Relaxed structures from a DFT study of Mg on Pb's site in PbZrO3 (Pbam)

They can include metastable forms and reference structures, such as a clean host or a free molecule. Learned potentials proposed many of the starting structures, and made any amorphous part.

A periodic cell (MgO96Pb31Zr32), relaxed in r2SCAN:
160
Lattice="0 11.8259 -8.2202 0 -11.8259 -8.2202 -11.8314 0 -8.2202" pbc="T T T"
O -8.901 0.045 -22.4
O -10.496 -1.811 -20.577
Pb -10.657 1.431 -20.575
O -10.257 4.053 -20.579
O -5.937 -0.006 -18.879
O -8.886 0.011 -18.654
Zr -10.294 -1.471 -18.509
Zr -7.455 1.474 -18.503
Zr -10.416 4.438 -18.509
Zr -10.424 -7.475 -18.448
O -5.71 2.812 -18.258
O -8.681 3.109 -18.279
O -9.064 -3.089 -18.248
O -6.104 -2.831 -18.247
O -11.64 2.809 -18.236
Mg -11.152 -10.443 -16.44
Pb -7.623 -7.415 -16.441
O -10.004 -7.023 -16.441
O -7.698 -4.777 -16.441
Pb -10.088 -4.417 -16.44
Pb -7.129 -1.534 -16.44
O -10.653 -1.139 -16.441
O -4.738 -1.126 -16.441
O -1.305 1.104 -16.44
O -7.097 1.156 -16.441
Pb -10.618 1.532 -16.441
Pb -4.709 1.532 -16.442
Pb -7.67 4.388 -16.441
O -10.058 4.737 -16.441
O -7.701 7.017 -16.441
Pb -10.116 7.434 -16.441
O -11.497 -9.204 -14.819
O -9.053 8.816 -14.729
O -8.61 -8.665 -14.58
O -9.06 -3.087 -14.635
O -3.118 -3.056 -14.64
O -6.101 -2.833 -14.635
O -11.637 2.806 -14.645
O -5.707 2.811 -14.623
O -8.679 3.111 -14.601
O -2.723 3.147 -14.584
Zr -7.46 -10.357 -14.393
Zr -10.424 -7.474 -14.434
Zr -4.497 -7.37 -14.386
Zr -7.355 -4.443 -14.377
Zr -10.293 -1.472 -14.373
Zr -4.396 -1.458 -14.372
Zr -7.455 1.474 -14.379
Zr -1.563 1.469 -14.369
Zr -10.415 4.438 -14.373
Zr -4.506 4.462 -14.381
Zr -7.364 7.385 -14.391
Zr -10.323 10.41 -14.418
O -5.958 -5.936 -14.224
O -8.886 0.012 -14.228
O -2.996 0.034 -14.199
O -5.936 5.922 -14.24
O -8.927 -5.898 -14.01
O -2.98 -5.878 -14.024
O -5.938 -0.007 -14.002
O -0.075 -0.034 -13.957
O -8.925 5.949 -13.996
O -2.989 5.948 -14.001
Pb -7.737 -7.395 -12.386
Pb -10.047 -4.48 -12.365
Pb -4.77 -10.343 -12.346
O -7.231 -9.979 -12.333
O -4.297 -7.729 -12.332
Pb -1.806 -7.366 -12.347
Pb -4.115 -4.443 -12.326
O -7.586 -4.06 -12.324
O -1.595 -4.095 -12.339
O -10.496 -1.811 -12.304
O -4.602 -1.839 -12.327
Pb -7.097 -1.45 -12.31
Pb -1.174 -1.448 -12.289
Pb -10.657 1.432 -12.309
Pb -4.77 1.483 -12.316
O -7.232 1.847 -12.329
O -1.299 1.883 -12.334
O -10.257 4.053 -12.303
O -4.297 4.097 -12.33
Pb -7.737 4.43 -12.276
Pb -1.807 4.459 -12.317
Pb -10.048 7.345 -12.294
Pb -4.115 7.382 -12.334
O -7.586 7.766 -12.338
O -4.602 9.987 -12.334
Pb -7.097 10.375 -12.349
O -8.924 -5.878 -10.666
O -2.988 -5.88 -10.661
O -0.022 -0.015 -10.658
O -8.927 5.927 -10.652
O -5.928 -0.003 -10.646
O -2.979 5.947 -10.637
O -8.898 0.041 -10.482
O -2.962 0.013 -10.451
O -0.053 -6.013 -10.381
O -5.936 -5.904 -10.422
O -5.957 5.891 -10.437
O -0.025 5.896 -10.408
Zr -1.562 -10.357 -10.292
Zr -4.506 -7.364 -10.281
Zr -1.414 -4.469 -10.281
Zr -7.364 -4.441 -10.271
Zr -4.377 -1.465 -10.277
Zr -7.461 1.469 -10.268
Zr -1.534 1.483 -10.277
Zr -4.497 4.455 -10.276
Zr -7.355 7.383 -10.284
Zr -1.412 7.396 -10.269
Zr -4.396 10.368 -10.289
Zr -10.323 -1.415 -10.243
O -2.725 -8.681 -10.076
O -8.612 3.159 -10.08
O -3.134 -3.088 -10.04
O -6.109 -2.826 -10.022
O -0.177 -2.842 -10.038
O -5.7 2.806 -10.038
O -2.761 3.113 -10.043
O -3.121 8.768 -10.022
O -9.056 -3.013 -9.934
O -0.143 9.002 -9.909
O -11.499 2.623 -9.84
Pb -1.739 -7.42 -8.221
O -4.127 -7.061 -8.221
O -1.783 -4.784 -8.221
Pb -4.169 -4.368 -8.22
Pb -7.141 -1.55 -8.221
Pb -1.196 -1.54 -8.22
O -4.718 -1.144 -8.221
O -10.699 -0.7 -8.221
O -1.191 1.138 -8.221
O -7.114 1.165 -8.221
Pb -4.702 1.533 -8.221
Pb -1.737 4.407 -8.222
O -4.148 4.782 -8.221
O -1.793 7.038 -8.22
Pb -4.162 7.455 -8.22
Pb -1.287 10.311 -8.22
O -0.14 9 -6.533
O -3.13 -3.085 -6.403
O -6.106 -2.827 -6.421
O -0.173 -2.844 -6.404
O -5.699 2.805 -6.405
O -2.758 3.115 -6.397
Zr -1.414 -4.468 -6.16
Zr -4.377 -1.465 -6.164
Zr -1.534 1.483 -6.165
Zr -1.411 7.396 -6.172
O -0.053 -6.014 -6.06
O -2.963 0.014 -5.991
O -0.026 5.894 -6.033
O -5.928 -0.004 -5.795
O -0.023 -0.016 -5.784
Pb -1.173 -1.448 -4.15
O -1.595 -4.095 -4.102
O -1.298 1.883 -4.108
O -0.074 -0.033 -2.485
O -2.994 0.032 -2.241

A periodic cell (MgO96Pb31Zr32, charge -2), relaxed in r2SCAN:
160
Lattice="0 11.8259 -8.2202 0 -11.8259 -8.2202 -11.8314 0 -8.2202" pbc="T T T"
O -8.705 -0.151 -22.339
O -10.56 -1.808 -20.573
O -10.171 4.035 -20.571
Pb -10.67 1.48 -20.475
O -5.854 0.047 -18.855
O -8.879 -0.008 -18.695
Zr -10.423 -7.426 -18.479
Zr -10.295 -1.456 -18.511
Zr -7.436 1.437 -18.517
Zr -10.43 4.487 -18.508
O -9.096 -3.139 -18.374
O -11.584 2.75 -18.399
O -6.057 -2.881 -18.203
O -5.789 2.873 -18.189
O -8.704 3.015 -18.231
O -11.599 -9.101 -18.093
Mg -11.139 -10.19 -16.441
Pb -7.733 -7.404 -16.441
O -10.084 -7.023 -16.441
O -7.739 -4.696 -16.441
Pb -10.115 -4.405 -16.44
Pb -7.101 -1.587 -16.44
Pb -1.594 -1.471 -16.443
O -10.6 -1.196 -16.441
O -4.76 -1.125 -16.441
O -7.116 1.083 -16.441
O -1.288 1.146 -16.44
Pb -4.724 1.443 -16.442
Pb -10.554 1.695 -16.442
Pb -7.75 4.29 -16.443
O -10.223 4.413 -16.44
O -7.595 7.46 -16.441
Pb -10.217 7.943 -16.44
O -11.597 -9.101 -14.788
O -3.059 -3.016 -14.787
O -8.731 -8.839 -14.709
O -6.056 -2.883 -14.678
O -5.784 2.868 -14.691
O -8.701 3.018 -14.648
O -2.783 3.1 -14.608
Zr -10.326 10.489 -14.638
O -9.095 -3.139 -14.507
O -11.582 2.749 -14.482
Zr -7.463 -10.367 -14.414
Zr -10.423 -7.426 -14.402
Zr -4.503 -7.393 -14.388
Zr -7.357 -4.479 -14.378
Zr -10.294 -1.455 -14.371
Zr -7.435 1.437 -14.366
Zr -1.552 1.466 -14.383
Zr -4.496 4.416 -14.392
Zr -10.43 4.487 -14.374
Zr -7.369 7.342 -14.392
O -5.902 -5.925 -14.285
Zr -4.437 -1.484 -14.336
O -2.932 -0.047 -14.334
O -5.847 5.976 -14.263
O -9.049 8.751 -14.27
O -8.879 -0.007 -14.187
O -8.802 -6.057 -14.136
O -8.806 5.806 -14.128
O -2.998 -5.873 -13.992
O -5.857 0.043 -14.024
O -0.037 -0.041 -14.025
O -2.969 5.924 -13.972
Pb -7.246 10.317 -12.598
Pb -4.778 -10.401 -12.379
Pb -1.809 -7.364 -12.399
Pb -7.738 -7.347 -12.35
O -1.574 -4.086 -12.352
Pb -1.12 -1.454 -12.386
Pb -10.668 1.481 -12.408
Pb -4.171 7.314 -12.402
Pb -10.055 7.678 -12.414
O -7.222 -9.987 -12.35
O -4.347 -7.72 -12.33
Pb -4.171 -4.512 -12.259
O -7.512 -4.227 -12.35
O -10.56 -1.809 -12.308
O -4.446 -1.841 -12.334
Pb -4.778 1.425 -12.285
O -7.223 1.839 -12.312
O -1.303 1.804 -12.346
O -10.171 4.034 -12.31
O -4.346 4.106 -12.332
Pb -7.737 4.479 -12.315
Pb -1.81 4.46 -12.264
O -7.511 7.6 -12.312
O -4.446 9.985 -12.327
Pb -10.055 -4.147 -12.248
Pb -7.245 -1.508 -12.065
O -2.967 -5.904 -10.691
O -5.864 -0.001 -10.688
O -2.997 5.953 -10.67
O -0.028 -0.037 -10.623
O -8.803 -6.023 -10.53
O -8.704 -0.152 -10.543
O -8.802 5.768 -10.526
O -0.101 5.825 -10.473
O -0.051 -5.998 -10.368
O -5.843 -5.846 -10.4
O -9.051 -3.077 -10.391
O -2.971 0.024 -10.385
O -5.902 5.902 -10.376
Zr -1.551 -10.359 -10.278
Zr -4.496 -7.409 -10.271
Zr -7.369 -4.484 -10.27
Zr -1.415 -4.468 -10.298
Zr -4.346 -1.49 -10.29
Zr -1.532 1.469 -10.274
Zr -4.503 4.433 -10.274
Zr -7.357 7.347 -10.283
Zr -1.428 7.395 -10.256
Zr -4.437 10.342 -10.325
O -6.155 -2.752 -10.2
Zr -7.463 1.459 -10.248
O -2.786 -8.728 -10.053
O -2.728 3.138 -10.129
O -3.147 -3.137 -10.048
O -0.172 -2.861 -10.001
Zr -10.326 -1.336 -10.023
O -5.719 2.785 -10.015
O -0.155 9.002 -9.955
O -8.734 2.984 -9.949
O -3.061 8.808 -9.875
Pb -1.717 -7.435 -8.221
O -4.103 -7.005 -8.221
O -1.789 -4.801 -8.221
Pb -4.161 -4.44 -8.221
Pb -7.139 -1.657 -8.221
Pb -1.146 -1.55 -8.22
O -4.731 -1.238 -8.221
O -10.485 -0.24 -8.221
O -7.053 1.037 -8.22
O -1.182 1.271 -8.221
Pb -4.714 1.466 -8.221
Pb -1.73 4.421 -8.221
O -4.096 4.707 -8.221
O -1.804 6.921 -8.221
Pb -4.202 7.444 -8.22
O -0.153 9 -6.486
O -3.146 -3.136 -6.395
O -0.171 -2.862 -6.441
O -5.718 2.784 -6.426
O -2.728 3.139 -6.312
O -6.155 -2.753 -6.24
Zr -4.346 -1.49 -6.152
Zr -1.531 1.469 -6.167
Zr -1.428 7.396 -6.186
O -0.051 -5.999 -6.073
Zr -1.415 -4.467 -6.144
O -2.971 0.024 -6.055
O -0.103 5.824 -5.966
O -5.864 -0.001 -5.753
O -0.028 -0.037 -5.819
O -1.573 -4.086 -4.09
Pb -1.119 -1.452 -4.054
O -1.303 1.803 -4.096
O -0.035 -0.04 -2.417
O -2.929 -0.05 -2.104

A periodic cell (MgO96Pb31Zr32, charge -1, atomic moments summing to 0.6 μB), relaxed in r2SCAN:
160
Lattice="0 11.8259 -8.2202 0 -11.8259 -8.2202 -11.8314 0 -8.2202" pbc="T T T"
O -8.824 -0.044 -22.39
O -10.55 -1.802 -20.578
O -10.226 4.034 -20.573
Pb -10.652 1.448 -20.543
O -5.929 -0.014 -18.888
O -8.899 0.022 -18.677
Zr -10.414 -7.441 -18.466
Zr -10.29 -1.461 -18.509
Zr -7.446 1.458 -18.51
Zr -10.423 4.478 -18.511
O -9.054 -3.087 -18.295
O -11.623 2.803 -18.285
O -5.712 2.81 -18.265
O -8.679 3.076 -18.257
O -6.059 -2.871 -18.182
O -11.535 -9.16 -18.075
Mg -11.17 -10.32 -16.44
Pb -7.667 -7.394 -16.44
O -10.037 -7.011 -16.44
O -7.728 -4.762 -16.439
Pb -10.091 -4.409 -16.439
Pb -7.111 -1.567 -16.439
O -10.632 -1.156 -16.44
O -4.739 -1.082 -16.44
O -7.093 1.152 -16.44
O -1.325 1.151 -16.439
Pb -4.707 1.495 -16.44
Pb -10.595 1.622 -16.44
Pb -7.744 4.345 -16.44
O -10.112 4.593 -16.44
O -7.692 7.299 -16.44
Pb -10.152 7.751 -16.439
O -11.534 -9.161 -14.804
O -3.099 -3.037 -14.693
O -6.057 -2.872 -14.698
O -8.661 -8.743 -14.641
O -9.052 -3.085 -14.585
O -11.621 2.801 -14.594
O -5.71 2.809 -14.616
O -8.677 3.077 -14.622
O -2.718 3.16 -14.551
Zr -10.334 10.442 -14.513
Zr -7.46 -10.357 -14.404
Zr -10.414 -7.441 -14.413
Zr -4.495 -7.382 -14.389
Zr -7.356 -4.46 -14.378
Zr -10.29 -1.461 -14.371
Zr -4.407 -1.465 -14.363
Zr -7.446 1.458 -14.37
Zr -1.558 1.483 -14.363
Zr -4.494 4.441 -14.387
Zr -10.423 4.478 -14.369
Zr -7.342 7.369 -14.387
O -9.097 8.723 -14.358
O -5.929 -5.933 -14.268
O -5.897 5.934 -14.255
O -8.899 0.023 -14.203
O -2.979 0.023 -14.241
O -8.872 -5.967 -14.063
O -2.987 -5.87 -14.017
O -5.93 -0.014 -13.992
O -0.055 -0.027 -13.963
O -8.851 5.876 -14.033
O -2.995 5.953 -13.984
Pb -4.78 -10.346 -12.355
Pb -7.743 -7.356 -12.365
Pb -4.14 7.343 -12.353
Pb -10.022 7.547 -12.42
Pb -7.118 10.365 -12.447
O -7.233 -9.99 -12.343
O -4.314 -7.716 -12.336
Pb -1.804 -7.366 -12.336
Pb -4.139 -4.482 -12.307
O -7.504 -4.139 -12.346
O -1.587 -4.089 -12.341
O -10.55 -1.802 -12.302
O -4.561 -1.845 -12.33
Pb -1.144 -1.448 -12.32
Pb -10.651 1.448 -12.338
Pb -4.78 1.48 -12.305
O -7.234 1.836 -12.316
O -1.292 1.871 -12.33
O -10.226 4.034 -12.307
O -4.314 4.11 -12.324
Pb -7.743 4.47 -12.295
Pb -1.804 4.46 -12.326
O -7.504 7.686 -12.313
O -4.561 9.981 -12.33
Pb -10.022 -4.28 -12.239
Pb -7.119 -1.46 -12.212
O -2.994 -5.873 -10.676
O -5.906 -0.009 -10.663
O -8.851 -5.95 -10.626
O -0.032 -0.02 -10.639
O -8.87 5.857 -10.595
O -2.987 5.956 -10.643
O -8.822 -0.046 -10.492
O -0.09 -6.04 -10.354
O -5.897 -5.891 -10.405
O -2.972 0.03 -10.419
O -5.929 5.893 -10.392
O -0.026 5.911 -10.439
Zr -1.557 -10.342 -10.296
Zr -4.494 -7.385 -10.273
Zr -7.343 -4.456 -10.272
Zr -1.409 -4.463 -10.292
O -9.097 -3.102 -10.301
Zr -4.354 -1.47 -10.289
Zr -7.461 1.469 -10.256
Zr -1.529 1.487 -10.273
Zr -4.495 4.445 -10.271
Zr -7.357 7.365 -10.281
Zr -1.434 7.402 -10.259
Zr -4.407 10.361 -10.296
O -2.719 -8.668 -10.109
O -6.128 -2.785 -10.1
Zr -10.333 -1.384 -10.147
O -2.751 3.125 -10.059
O -3.129 -3.096 -10.027
O -0.171 -2.851 -10.02
O -5.702 2.788 -10.027
O -8.663 3.081 -10.017
O -3.101 8.788 -9.966
O -0.172 9.026 -9.912
Pb -1.693 -7.401 -8.221
O -4.108 -7.063 -8.22
O -1.791 -4.806 -8.22
Pb -4.142 -4.399 -8.22
Pb -7.097 -1.572 -8.219
Pb -1.167 -1.524 -8.22
O -4.738 -1.18 -8.22
O -10.714 -0.491 -8.22
O -7.076 1.084 -8.22
O -1.186 1.186 -8.219
Pb -4.691 1.512 -8.22
Pb -1.735 4.415 -8.22
O -4.121 4.758 -8.22
O -1.785 6.996 -8.22
Pb -4.203 7.448 -8.22
Pb -1.384 10.365 -8.221
O -0.171 9.025 -6.529
O -3.128 -3.095 -6.414
O -0.169 -2.852 -6.419
O -5.7 2.788 -6.415
O -2.748 3.127 -6.379
O -6.128 -2.784 -6.338
Zr -4.353 -1.469 -6.151
Zr -1.528 1.487 -6.166
Zr -1.433 7.402 -6.181
O -0.091 -6.041 -6.085
Zr -1.409 -4.463 -6.148
O -2.972 0.031 -6.019
O -0.025 5.911 -5.999
O -5.906 -0.009 -5.776
O -0.032 -0.021 -5.801
O -1.588 -4.089 -4.099
Pb -1.144 -1.448 -4.118
O -1.291 1.871 -4.109
O -0.055 -0.027 -2.477
O -2.978 0.022 -2.197

A periodic cell (MgO48Pb15Zr16), relaxed in r2SCAN:
80
Lattice="-5.9157 0 8.2202 5.9157 0 8.2202 0 11.8259 0" pbc="T T T"
O 0.18 2.827 1.639
O -0.2 8.985 1.842
Zr 1.377 4.492 2.129
Zr -1.457 7.405 2.058
O -0.084 5.868 2.265
O 0.012 11.813 2.482
Pb -1.808 4.487 4
O 1.586 4.034 4.12
O -1.702 7.691 4.128
O 1.362 9.957 4.125
Pb 1.156 1.451 4.178
O -1.324 1.853 4.151
Pb 1.775 7.519 4.165
Pb -1.203 10.424 4.151
O 0.035 0.004 5.8
O 2.944 5.871 5.824
O -2.898 5.751 5.923
O -2.842 11.695 5.969
O 3.004 11.795 5.957
O 0.015 5.953 6.066
Zr -1.574 1.472 6.198
Zr 4.458 1.478 6.224
Zr 1.385 4.456 6.183
Zr -1.451 7.383 6.173
Zr -4.389 10.396 6.176
Zr 1.551 10.389 6.169
O 0.126 2.83 6.44
O 3.139 3.08 6.363
O -3.219 8.673 6.374
O 2.71 8.675 6.36
O -0.207 8.999 6.393
O -3.009 2.836 6.709
O -1.133 1.03 8.232
O 4.524 1.059 8.231
Pb 1.197 1.555 8.23
Mg -4.488 2.504 8.233
Pb 4.167 4.362 8.226
Pb -1.841 4.457 8.224
O -4.273 4.668 8.23
O 1.74 4.723 8.231
O -1.811 7.115 8.233
O 4.113 7.069 8.231
Pb 1.699 7.43 8.229
Pb -4.202 7.532 8.236
Pb -1.2 10.299 8.234
Pb 4.738 10.348 8.233
O -4.71 10.596 8.23
O 1.21 10.652 8.232
O -3.005 2.838 9.753
O 0.132 2.822 10.031
O 3.146 3.086 10.105
O -3.216 8.673 10.096
O 2.715 8.678 10.101
O -0.199 8.99 10.069
Zr 4.455 1.479 10.237
Zr -1.575 1.469 10.263
Zr 1.387 4.452 10.275
Zr -1.446 7.382 10.292
Zr -4.389 10.397 10.284
Zr 1.548 10.389 10.296
O 0.011 5.941 10.406
O -2.902 5.756 10.542
O -2.853 11.704 10.5
O 3.002 11.796 10.502
O 2.938 5.876 10.644
O 0.03 -0.001 10.665
Pb 1.159 1.453 12.273
O -1.322 1.859 12.313
O 1.587 4.038 12.341
Pb 1.772 7.52 12.296
O -1.699 7.688 12.336
O 1.364 9.956 12.338
Pb -1.198 10.422 12.319
Pb -1.81 4.497 12.46
O 0.015 11.816 13.977
O -0.08 5.87 14.197
Zr 1.379 4.492 14.333
Zr -1.458 7.405 14.405
O -0.205 8.991 14.617
O 0.178 2.83 14.825

A periodic cell (MgO48Pb15Zr16, charge -2), relaxed in r2SCAN:
80
Lattice="-5.9157 0 8.2202 5.9157 0 8.2202 0 11.8259 0" pbc="T T T"
O -0.039 8.907 1.634
O 0.147 2.847 1.978
Zr 1.408 4.386 2.035
Zr -1.384 7.399 2.08
O 0.012 5.911 2.179
O 0.041 0.019 2.459
Pb 1.126 1.445 4.074
O -1.455 1.735 4.127
O 1.667 4.13 4.12
Pb 1.832 7.343 4.101
O -1.702 7.737 4.112
O 1.696 10.015 4.082
Pb -1.793 4.268 4.191
Pb -1.383 10.335 4.401
O 0.085 0.053 5.773
O -3.024 5.952 5.769
O 2.914 5.985 5.834
O -0.05 5.858 6.006
O 2.909 0.057 6.095
Zr 4.32 1.478 6.118
Zr 1.563 10.342 6.111
Zr -1.622 1.371 6.175
Zr 1.424 4.432 6.158
Zr -1.471 7.303 6.166
O -0.205 9.016 6.21
Zr -4.248 10.431 6.154
O -3.554 0.663 6.335
O -2.623 3.245 6.301
O 0.174 2.816 6.372
O 3.154 3.125 6.43
O 2.881 8.794 6.492
O -3.102 8.729 6.602
Mg -5.074 1.051 7.547
Pb -1.389 10.282 7.914
Pb 4.744 10.256 8.117
O -1.192 1.173 8.204
O 4.826 1.181 8.184
Pb 1.193 1.488 8.155
Pb -1.678 4.347 8.221
O -4.102 4.707 8.226
O 1.781 4.769 8.221
O -1.673 6.956 8.228
O 4.168 7.02 8.226
Pb 1.841 7.455 8.227
O 1.17 10.605 8.186
O -4.722 10.926 8.211
Pb 4.181 4.366 8.258
Pb -4.226 7.46 8.277
O -3.082 8.77 9.924
O 0.189 2.816 9.996
O 3.165 3.088 10.028
O 2.847 8.777 9.983
O -2.71 3.141 10.126
Zr 4.44 1.421 10.215
Zr -1.404 7.404 10.244
Zr 1.539 10.373 10.214
O 2.946 0.032 10.302
Zr -1.532 1.44 10.263
Zr 1.436 4.413 10.271
O -0.049 8.909 10.347
Zr -4.402 10.398 10.285
O -2.929 -0.001 10.412
O -0.036 5.85 10.489
O 2.901 5.974 10.598
O -0.008 11.807 10.626
O -2.971 5.957 10.676
Pb -1.8 4.451 12.22
Pb 1.776 7.304 12.239
Pb -1.161 10.313 12.231
O -1.335 1.828 12.326
O 1.649 4.05 12.33
Pb 1.183 1.458 12.37
O -1.672 7.743 12.352
O 1.541 10.186 12.369
O -0.099 11.78 14.102
O -0.028 5.827 14.248
Zr 1.434 4.378 14.427
Zr -1.375 7.358 14.379
O 0.288 2.696 14.63
O -0.033 8.937 14.654

A periodic cell (MgO48Pb15Zr16, charge -2), relaxed in r2SCAN:
80
Lattice="-5.9157 0 8.2202 5.9157 0 8.2202 0 11.8259 0" pbc="T T T"
O -0.079 3.023 1.684
O -0.166 9.037 1.842
O 0.125 5.977 1.972
Zr -1.357 7.376 2.061
O 0.072 0.067 2.488
Pb 1.845 7.344 4.028
O -1.283 1.855 4.134
O 1.19 4.187 4.094
O -1.598 7.569 4.106
O 1.362 10.022 4.14
Pb -1.087 10.438 4.143
Pb -1.689 4.471 4.189
Pb 1.179 1.548 4.312
O 0.038 0.026 5.818
O 2.917 5.964 5.819
O -2.832 5.803 5.967
O -2.879 11.768 5.974
O 3.086 3.004 6.111
O 3.042 11.819 6.076
Zr -1.568 1.483 6.204
Zr 4.466 1.487 6.215
Zr 1.509 4.469 6.152
O -0.034 5.892 6.204
Zr -1.408 7.435 6.195
O -3.168 8.693 6.222
Zr -4.383 10.395 6.215
Zr 1.6 10.36 6.176
O -2.765 3.101 6.327
O 0.174 2.82 6.434
O 2.817 8.761 6.433
O -0.158 9.029 6.403
Pb -1.696 4.571 7.916
O -1.189 1.132 8.246
O 1.73 4.662 8.22
O -4.104 4.803 8.211
O -1.763 7.144 8.235
O 4.148 7.113 8.216
Pb 1.776 7.403 8.206
Pb 4.754 10.335 8.223
O 1.215 10.652 8.234
O -4.673 10.787 8.244
O 4.827 1.095 8.259
Pb 1.158 1.605 8.32
Pb -4.279 7.223 8.336
Pb -1.166 10.35 8.285
Mg -5.106 1.955 8.406
Pb 4.268 4.512 8.553
O -3.476 2.425 9.468
O 2.956 2.896 10.027
O 0.027 2.909 10.08
O 2.743 8.639 10.119
O -0.205 9.058 10.07
Zr -1.749 1.603 10.228
O -3.132 8.764 10.152
Zr 4.392 1.473 10.317
Zr -4.291 4.28 10.293
Zr 1.415 4.46 10.295
O 0.086 6.003 10.335
Zr -1.417 7.389 10.291
Zr 1.569 10.341 10.284
Zr -4.339 10.407 10.284
O 3.162 5.697 10.419
O 3.058 11.724 10.466
O 0.078 0.044 10.595
O -3.001 5.984 10.566
O -2.778 11.688 10.57
Pb 1.141 1.397 12.232
Pb -1.635 4.161 12.204
Pb -1.196 10.453 12.232
O -1.214 1.74 12.337
O 1.675 4.174 12.335
O -1.603 7.744 12.341
O 1.356 9.967 12.333
Pb 1.829 7.568 12.455
O 0.055 0.001 13.968
Zr 1.375 4.441 14.36
O 0.204 6.123 14.45
Zr -1.396 7.385 14.371
O -0.175 9.039 14.662
O 0.289 2.766 14.863

A periodic cell (MgO48Pb15Zr16, charge -2), relaxed in r2SCAN:
80
Lattice="-5.9157 0 8.2202 5.9157 0 8.2202 0 11.8259 0" pbc="T T T"
O 0.343 2.603 1.615
O -0.106 8.964 1.717
O -0.209 5.654 1.907
Zr 1.396 4.383 1.975
Zr -1.471 7.387 2.22
O -0.1 11.777 2.492
Pb 1.172 1.483 4.128
O -1.244 1.903 4.108
O 1.5 4.233 4.08
O -0.656 7.296 4.095
Pb 1.748 7.411 4.092
O 1.332 10.017 4.085
Pb -1.166 10.413 4.14
Pb -1.779 4.37 4.194
O -0.057 11.789 5.753
O -2.975 0.055 5.942
O 2.875 0.098 5.936
O -3.06 5.949 5.879
O 2.795 6.081 5.985
Zr -1.5 7.406 5.992
Zr -1.54 1.492 6.183
Zr 4.361 1.494 6.171
O -2.686 3.165 6.223
O 3.187 3.159 6.182
Zr 1.422 4.475 6.18
Zr -4.418 10.447 6.219
Zr 1.54 10.374 6.155
O -0.206 5.708 6.264
O 0.262 2.746 6.37
O -0.143 8.976 6.406
O -3.09 8.899 6.549
O 2.906 8.87 6.466
Pb -1.589 4.632 8.146
Pb 1.827 7.417 8.138
O 4.568 1.141 8.228
O -1.22 1.22 8.224
Mg -5.267 1.375 8.231
Pb 1.233 1.58 8.231
O 1.747 4.606 8.248
O -4.054 4.715 8.207
O -1.756 7.093 8.188
O 4.143 7.063 8.247
Pb -1.242 10.164 8.188
O 1.218 10.741 8.21
O -4.723 11.174 8.234
Pb 4.286 4.6 8.289
Pb -4.135 7.382 8.273
Pb 4.581 10.152 8.254
O -3.062 8.895 9.942
O 2.893 8.882 9.935
O -0.134 8.958 9.995
O 0.269 2.733 10.085
O 3.183 3.147 10.237
O -0.218 5.719 10.226
Zr -4.403 10.431 10.236
Zr -1.546 1.498 10.257
Zr 4.352 1.494 10.286
O -2.7 3.177 10.266
Zr 1.416 4.473 10.316
Zr -1.425 7.362 10.29
Zr 1.515 10.367 10.274
O -3 0.087 10.531
O 2.883 0.075 10.485
O -3.13 6.056 10.487
O 2.85 5.988 10.572
O -0.074 11.788 10.659
Pb 1.169 1.502 12.29
O -1.229 1.917 12.343
Pb -1.856 4.327 12.262
O -1.578 7.671 12.341
Pb -1.17 10.399 12.3
O 1.474 4.068 12.374
Pb 1.853 7.484 12.395
O 1.316 10.048 12.359
O -0.126 11.759 13.986
Zr 1.403 4.35 14.441
Zr -1.348 7.341 14.361
O -0.213 5.643 14.503
O 0.358 2.585 14.839
O -0.094 8.945 14.789

A periodic cell (MgO48Pb15Zr16), relaxed in HSE06:
80
Lattice="-5.9157 0 8.2202 5.9157 0 8.2202 0 11.8259 0" pbc="T T T"
O 0.334 2.638 1.631
O -0.102 8.942 1.702
Zr 1.396 4.364 1.999
O -0.063 5.803 2.114
Zr -1.388 7.355 2.053
O -0.075 11.777 2.455
Pb 1.141 1.44 4.099
O -1.277 1.857 4.098
O 1.581 4.107 4.072
Pb 1.85 7.328 4.105
O -1.619 7.702 4.098
O 1.34 10.046 4.084
Pb -1.846 4.411 4.191
Pb -1.137 10.39 4.155
O -3.017 5.963 5.82
O 2.899 5.969 5.809
O -0.028 11.805 5.8
O -2.969 0.049 5.965
O 2.917 0.042 5.979
O -0.049 5.868 6.036
Zr 4.354 1.46 6.15
Zr 1.423 4.447 6.141
Zr 1.561 10.352 6.145
Zr -1.538 1.475 6.161
Zr -1.418 7.376 6.162
Zr -4.379 10.415 6.184
O 3.188 3.129 6.326
O -2.688 3.165 6.305
O 0.229 2.8 6.383
O 2.837 8.781 6.415
O -0.151 8.977 6.387
O -3.101 8.828 6.473
O 4.612 1.135 8.218
O -1.209 1.221 8.218
Mg -5.245 1.402 8.218
Pb 1.182 1.551 8.215
Pb -1.728 4.406 8.216
Pb 4.14 4.387 8.216
O -4.068 4.742 8.217
O 1.78 4.699 8.217
O 4.13 7.035 8.217
O -1.736 7.06 8.218
Pb -4.128 7.433 8.22
Pb 1.817 7.47 8.219
Pb -1.151 10.247 8.219
Pb 4.712 10.249 8.219
O 1.214 10.656 8.216
O -4.772 11.08 8.217
O -3.098 8.832 9.96
O 2.843 8.788 10.015
O -0.147 8.973 10.045
O 0.234 2.797 10.054
O 3.194 3.135 10.111
O -2.684 3.169 10.129
Zr -1.538 1.476 10.273
Zr 4.353 1.459 10.284
Zr 1.423 4.449 10.292
Zr -1.419 7.378 10.273
Zr -4.38 10.414 10.251
Zr 1.56 10.351 10.29
O -0.056 5.862 10.399
O 2.912 0.047 10.454
O -2.975 0.056 10.471
O -3.021 5.967 10.614
O 2.894 5.975 10.626
O -0.031 11.803 10.635
Pb -1.844 4.416 12.237
Pb 1.141 1.44 12.329
O -1.276 1.859 12.336
Pb 1.85 7.324 12.342
O -1.619 7.701 12.337
O 1.342 10.046 12.35
Pb -1.136 10.391 12.286
O 1.582 4.108 12.361
O -0.072 11.777 13.977
O -0.057 5.807 14.318
Zr 1.397 4.362 14.435
Zr -1.387 7.354 14.383
O -0.105 8.944 14.73
O 0.332 2.639 14.805
